Relaxed structures: NbRu3RhAl3

In NbRu3RhAl3, every Nb atom was replaced by Ti, Mo or Ta. Each began in the structure of NbRu3RhAl3, and the atoms and the lattice relaxed within its symmetry.

NbRu3RhAl3 (Amm2), relaxed in PBEsol (our DFT code):
{"group": "Amm2", "cell": {"a": 4.282, "b": 8.503, "c": 6.048}, "sites": [["Al", "2b", 0.5, 0, 0.2505], ["Al", "4d", 0, 0.2489, 0.7507], ["Nb", "2b", 0.5, 0, 0.7445], ["Rh", "2a", 0, 0, 0.0082], ["Ru", "2a", 0, 0, 0.4955], ["Ru", "4e", 0.5, 0.2488, 0]]}

NbRu3RhAl3 (Amm2), relaxed in BLYP (VASP):
{"group": "Amm2", "cell": {"a": 4.382, "b": 8.714, "c": 6.194}, "sites": [["Al", "2b", 0.5, 0, 0.2498], ["Al", "4d", 0, 0.2484, 0.7511], ["Nb", "2b", 0.5, 0, 0.7431], ["Rh", "2a", 0, 0, 0.0105], ["Ru", "2a", 0, 0, 0.4947], ["Ru", "4e", 0.5, 0.2488, 0.9998]]}

NbRu3RhAl3 (Amm2), relaxed in OFR2 (VASP):
{"group": "Amm2", "cell": {"a": 4.283, "b": 8.512, "c": 6.051}, "sites": [["Al", "2b", 0.5, 0, 0.2505], ["Al", "4d", 0, 0.2493, 0.7506], ["Nb", "2b", 0.5, 0, 0.7446], ["Rh", "2a", 0, 0, 0.008], ["Ru", "2a", 0, 0, 0.4956], ["Ru", "4e", 0.5, 0.2487, 0]]}

TiRu3RhAl3 (Amm2), relaxed in PBEsol (our DFT code):
{"group": "Amm2", "cell": {"a": 4.252, "b": 8.422, "c": 5.986}, "sites": [["Al", "2b", 0.5, 0, 0.2515], ["Al", "4d", 0, 0.2473, 0.751], ["Rh", "2a", 0, 0, 0.0055], ["Ru", "2a", 0, 0, 0.497], ["Ru", "4e", 0.5, 0.2487, 0.0006], ["Ti", "2b", 0.5, 0, 0.7426]]}

TiRu3RhAl3 (Amm2), relaxed in BLYP (VASP):
{"group": "Amm2", "cell": {"a": 4.349, "b": 8.612, "c": 6.125}, "sites": [["Al", "2b", 0.5, 0, 0.251], ["Al", "4d", 0, 0.2464, 0.7517], ["Rh", "2a", 0, 0, 0.0068], ["Ru", "2a", 0, 0, 0.4968], ["Ru", "4e", 0.5, 0.2488, 0.0009], ["Ti", "2b", 0.5, 0, 0.7403]]}

TiRu3RhAl3 (Amm2), relaxed in OFR2 (VASP):
{"group": "Amm2", "cell": {"a": 4.253, "b": 8.43, "c": 5.991}, "sites": [["Al", "2b", 0.5, 0, 0.2515], ["Al", "4d", 0, 0.2476, 0.751], ["Rh", "2a", 0, 0, 0.0054], ["Ru", "2a", 0, 0, 0.497], ["Ru", "4e", 0.5, 0.2485, 0.0006], ["Ti", "2b", 0.5, 0, 0.7429]]}

MoRu3RhAl3 (Amm2), relaxed in PBEsol (our DFT code):
{"group": "Amm2", "cell": {"a": 4.253, "b": 8.458, "c": 6.016}, "sites": [["Al", "2b", 0.5, 0, 0.249], ["Al", "4d", 0, 0.2499, 0.2516], ["Mo", "2b", 0.5, 0, 0.7427], ["Rh", "2a", 0, 0, 0.0064], ["Ru", "2a", 0, 0, 0.502], ["Ru", "4e", 0.5, 0.2481, 0.9984]]}

MoRu3RhAl3 (Amm2), relaxed in BLYP (VASP):
{"group": "Amm2", "cell": {"a": 4.349, "b": 8.654, "c": 6.156}, "sites": [["Al", "2b", 0.5, 0, 0.2477], ["Al", "4d", 0, 0.2497, 0.7524], ["Mo", "2b", 0.5, 0, 0.7404], ["Rh", "2a", 0, 0, 0.0093], ["Ru", "2a", 0, 0, 0.5024], ["Ru", "4e", 0.5, 0.248, 0.9977]]}

MoRu3RhAl3 (Amm2), relaxed in OFR2 (VASP):
{"group": "Amm2", "cell": {"a": 4.255, "b": 8.471, "c": 6.018}, "sites": [["Al", "2b", 0.5, 0, 0.2492], ["Al", "4d", 0, 0.2494, 0.2514], ["Mo", "2b", 0.5, 0, 0.7429], ["Rh", "2a", 0, 0, 0.0059], ["Ru", "2a", 0, 0, 0.5022], ["Ru", "4e", 0.5, 0.248, 0.9985]]}

TaRu3RhAl3 (Amm2), relaxed in PBEsol (our DFT code):
{"group": "Amm2", "cell": {"a": 4.277, "b": 8.512, "c": 6.048}, "sites": [["Al", "2b", 0.5, 0, 0.2509], ["Al", "4d", 0, 0.2494, 0.7506], ["Rh", "2a", 0, 0, 0.0071], ["Ru", "2a", 0, 0, 0.4957], ["Ru", "4e", 0.5, 0.2486, 0.0002], ["Ta", "2b", 0.5, 0, 0.7448]]}

TaRu3RhAl3 (Amm2), relaxed in BLYP (VASP):
{"group": "Amm2", "cell": {"a": 4.372, "b": 8.71, "c": 6.187}, "sites": [["Al", "2b", 0.5, 0, 0.2504], ["Al", "4d", 0, 0.2493, 0.7509], ["Rh", "2a", 0, 0, 0.0083], ["Ru", "2a", 0, 0, 0.4958], ["Ru", "4e", 0.5, 0.2486, 0.0001], ["Ta", "2b", 0.5, 0, 0.7434]]}

TaRu3RhAl3 (Amm2), relaxed in OFR2 (VASP):
{"group": "Amm2", "cell": {"a": 4.278, "b": 8.522, "c": 6.052}, "sites": [["Al", "2b", 0.5, 0, 0.2509], ["Al", "4d", 0, 0.2497, 0.7505], ["Rh", "2a", 0, 0, 0.007], ["Ru", "2a", 0, 0, 0.4957], ["Ru", "4e", 0.5, 0.2486, 0.0002], ["Ta", "2b", 0.5, 0, 0.7449]]}
